Relaxed structures: Ba2YNbO6

In Ba2YNbO6, every Nb atom was replaced by Ta or Bi. Each began in the structure of Ba2YNbO6, and the atoms and the lattice relaxed within its symmetry.

Ba2YNbO6 (Fm-3m), relaxed in PBEsol (VASP):
{"group": "Fm-3m", "cell": {"a": 8.406}, "sites": [["Ba", "8c", 0.25, 0.25, 0.25], ["Nb", "4b", 0, 0, 0.5], ["O", "24e", 0, 0, 0.2636], ["Y", "4a", 0, 0, 0]]}

Ba2YTaO6 (Fm-3m), relaxed in PBEsol (VASP):
{"group": "Fm-3m", "cell": {"a": 8.415}, "sites": [["Ba", "8c", 0.25, 0.25, 0.25], ["O", "24e", 0, 0, 0.2633], ["Ta", "4b", 0, 0, 0.5], ["Y", "4a", 0, 0, 0]]}

Ba2YBiO6 (Fm-3m), unstable to distortion according to a learned potential, relaxed in PBEsol (VASP):
{"group": "Fm-3m", "cell": {"a": 8.566}, "sites": [["Ba", "8c", 0.25, 0.25, 0.25], ["Bi", "4b", 0, 0, 0.5], ["O", "24e", 0, 0, 0.2558], ["Y", "4a", 0, 0, 0]]}

Ba2YBiO6 (Fm-3m), unstable to distortion according to a learned potential, relaxed in r2SCAN (VASP):
{"group": "Fm-3m", "cell": {"a": 8.61}, "sites": [["Ba", "8c", 0.25, 0.25, 0.25], ["Bi", "4b", 0, 0, 0.5], ["O", "24e", 0, 0, 0.2569], ["Y", "4a", 0, 0, 0]]}

Ba2YBiO6 (Fm-3m), held on the lattice of Ba2YNbO6, relaxed in PBEsol (VASP):
{"group": "Fm-3m", "cell": {"a": 8.406}, "sites": [["Ba", "8c", 0.25, 0.25, 0.25], ["Bi", "4b", 0, 0, 0.5], ["O", "24e", 0, 0, 0.2553], ["Y", "4a", 0, 0, 0]]}

Ba2YBiO6 (Fm-3m), held on the lattice of Ba2YNbO6, relaxed in r2SCAN (VASP):
{"group": "Fm-3m", "cell": {"a": 8.459}, "sites": [["Ba", "8c", 0.25, 0.25, 0.25], ["Bi", "4b", 0, 0, 0.5], ["O", "24e", 0, 0, 0.2564], ["Y", "4a", 0, 0, 0]]}
